Monoclinic Rb4SbAsSn2H2 from first principles

This crystal was modelled from Rb2SbSnH (P21/m) by replacing 50% of the Sb by As in an ordered pattern.

Method
Structure relaxed by HSE06 in the program VASP. Relaxed separately: r2SCAN (VASP) and the machine-learned potential PET-OMat-S.

Computing times, on virtual CPUs of a shared Intel Xeon server
Method | k-points | One run
HSE06 (VASP) | 3×4×2 | not given
r2SCAN (VASP) | 4×6×3 | not given
r2SCAN+D3(BJ) (GPAW) | 4×6×3 | 15 min on 8 CPUs
TASK (GPAW) | 4×6×3 | 6.2 min on 6 CPUs
B1WC (VASP) | 2×4×2 | not given
PET-OMat-S | n/a | under 1 s on 1 CPU
One run is the wall time to compute the 10-atom cell from scratch, at fixed geometry with those k-points, plus any analysis of its bands, orbitals and charges, which differs between methods. Semilocal runs correct the energies, forces and stresses of HSE06 (VASP) for a coarse k-mesh, and a single run's time leaves them out.

Spin-orbit coupling is left out of the properties listed below, though the crystal holds Sb. The HSE06 k-mesh is coarse, which can put its gap about 0.05 eV off.

Structure
data_Rb4SbAsSn2H2
_symmetry_space_group_name_H-M 'Pm'
_symmetry_Int_Tables_number 6
_cell_length_a 7.109
_cell_length_b 4.319
_cell_length_c 11.286
_cell_angle_alpha 90
_cell_angle_beta 102.42
_cell_angle_gamma 90
loop_
_atom_site_label
_atom_site_fract_x
_atom_site_fract_y
_atom_site_fract_z
H1 0.4315 0.5 0.215
H2 0.5606 0 0.7887
Rb1 0.2072 0.5 0.4101
Rb2 0.7975 0 0.5982
Rb3 0.7165 0.5 0.9286
Rb4 0.2896 0 0.0549
Sn1 0.6745 0.5 0.3114
Sn2 0.3133 0 0.6951
As1 0.17 0.5 0.7972
Sb1 0.8393 0 0.2008

Properties
Property | HSE06 | r2SCAN | PET-OMat-S
Band gap (eV) | 0.93 | 0.60 | n/a
Formation energy (eV/atom) | −0.344 | −0.415 | −0.316
Volume per atom (Å³) | 33.84 | 33.59 | 34.64
Bulk modulus (GPa) | n/a | n/a | 15
Harmonic-mean electron mass (m_e) | n/a | 0.210 | n/a

In HSE06 the gap is direct. TASK in the program GPAW disagrees on the band gap, giving 1.44 eV. Local-orbital PBEsol in the program SIESTA disagrees on the band gap, giving 0.28 eV.

Stability
At 0 K, PET-OMat-S finds no imaginary vibration in a supercell of 80 atoms. Its HSE06 energy of mixing from Rb2SbSnH and Rb2AsSnH in the P21/m structure is +6 meV/atom.